Relaxed structures: K2AgVS4

In K2AgVS4, a fraction x of the V atoms was replaced by Nb. Every composition used one cell of 16 atoms with 2 of these sites, and the atoms and the lattice relaxed.

K4Ag2NbVS8 (F222), relaxed in PBE (VASP):
{"group": "F222", "cell": {"a": 5.882, "b": 13.373, "c": 22.908}, "sites": [["Ag", "4a", 0, 0, 0], ["Ag", "4c", 0.25, 0.25, 0.25], ["K", "8g", 0, 0, 0.3185], ["K", "8h", 0.25, 0.25, 0.5714], ["Nb", "4b", 0, 0, 0.5], ["S", "16k", 0.0479, 0.1518, 0.8057], ["S", "16k", 0.2156, 0.1028, 0.4415], ["V", "4d", 0.25, 0.25, 0.75]]}
